Relaxed structures: Zr2NbN3

Biaxial strain was applied to Zr2NbN3 in the (001) plane. Positive strain is tensile. Indices refer to the conventional cell of the ordered crystal (Immm). On the cubic axes of the simpler crystal in which Zr and Nb aren't told apart, (001) is of the type {110}. The atoms and the rest of the lattice relaxed, so that the only stress is the imposed one.

Zr2NbN3 (Immm), -1.2% biaxial strain in the (001) plane, relaxed in PBE (Quantum ESPRESSO):
{"group": "Immm", "cell": {"a": 3.165, "b": 4.476, "c": 9.74}, "sites": [["N", "2a", 0, 0, 0], ["N", "4i", 0, 0, 0.3317], ["Nb", "2d", 0, 0.5, 0], ["Zr", "4j", 0, 0.5, 0.3379]]}

Zr2NbN3 (Immm), +1.2% biaxial strain in the (001) plane, relaxed in PBE (Quantum ESPRESSO):
{"group": "Immm", "cell": {"a": 3.242, "b": 4.585, "c": 9.549}, "sites": [["N", "2a", 0, 0, 0], ["N", "4i", 0, 0, 0.3327], ["Nb", "2d", 0, 0.5, 0], ["Zr", "4j", 0, 0.5, 0.3359]]}

Zr2NbN3 (Immm), +2.4% biaxial strain in the (001) plane, relaxed in PBE (Quantum ESPRESSO):
{"group": "Immm", "cell": {"a": 3.28, "b": 4.639, "c": 9.466}, "sites": [["N", "2a", 0, 0, 0], ["N", "4i", 0, 0, 0.333], ["Nb", "2d", 0, 0.5, 0], ["Zr", "4j", 0, 0.5, 0.3352]]}

Zr2NbN3 (Immm), +2.4% biaxial strain in the (001) plane, other dimensions held, relaxed in PBE (Quantum ESPRESSO):
{"group": "Immm", "cell": {"a": 3.28, "b": 4.639, "c": 9.642}, "sites": [["N", "2a", 0, 0, 0], ["N", "4i", 0, 0, 0.3324], ["Nb", "2d", 0, 0.5, 0], ["Zr", "4j", 0, 0.5, 0.3362]]}
